Relaxed structures: MoSe2

Biaxial strain was applied to a sheet of MoSe2 in its plane. Positive strain is tensile. Only the atoms relaxed in the strained cells.

A sheet of MoSe2, -3% biaxial strain in its plane, relaxed in PBE (VASP):
3
Lattice="3.2209 0 0 -1.6105 2.7894 0 0 0 16.3514" pbc="T T F"
Se 0 1.86 6.469
Mo 1.61 0.93 8.176
Se 0 1.86 9.883

A sheet of MoSe2, -1.5% biaxial strain in its plane, relaxed in PBE (VASP):
3
Lattice="3.2707 0 0 -1.6354 2.8325 0 0 0 16.3514" pbc="T T F"
Se 0 1.888 6.487
Mo 1.635 0.944 8.176
Se 0 1.888 9.864

A sheet of MoSe2, +1.5% biaxial strain in its plane, relaxed in PBE (VASP):
3
Lattice="3.3703 0 0 -1.6852 2.9188 0 0 0 16.3514" pbc="T T F"
Se 0 1.946 6.522
Mo 1.685 0.973 8.176
Se 0 1.946 9.83

A sheet of MoSe2, +3% biaxial strain in its plane, relaxed in PBE (VASP):
3
Lattice="3.4201 0 0 -1.7101 2.9619 0 0 0 16.3514" pbc="T T F"
Se 0 1.975 6.538
Mo 1.71 0.987 8.176
Se 0 1.975 9.813
